Relaxed structures: Al

In pure Al, every Al atom was replaced by Ge or In. Each began in the structure of Al, and the atoms and the lattice relaxed within its symmetry.

Ge (P63/mmc), relaxed in r2SCAN (VASP):
{"group": "P6_3/mmc", "cell": {"a": 2.956, "c": 9.972}, "sites": [["Ge", "2a", 0, 0, 0], ["Ge", "2c", "1/3", "2/3", 0.25]]}

Ge (P63/mmc), relaxed in LDA (GPAW):
{"group": "P6_3/mmc", "cell": {"a": 2.918, "c": 9.787}, "sites": [["Ge", "2a", 0, 0, 0], ["Ge", "2c", "1/3", "2/3", 0.25]]}

Ge (P63/mmc), relaxed in SCAN (VASP):
{"group": "P6_3/mmc", "cell": {"a": 2.933, "c": 9.897}, "sites": [["Ge", "2a", 0, 0, 0], ["Ge", "2c", "1/3", "2/3", 0.25]]}

In (P63/mmc), relaxed in LDA (GPAW):
{"group": "P6_3/mmc", "cell": {"a": 3.225, "c": 10.869}, "sites": [["In", "2a", 0, 0, 0], ["In", "2c", "1/3", "2/3", 0.25]]}
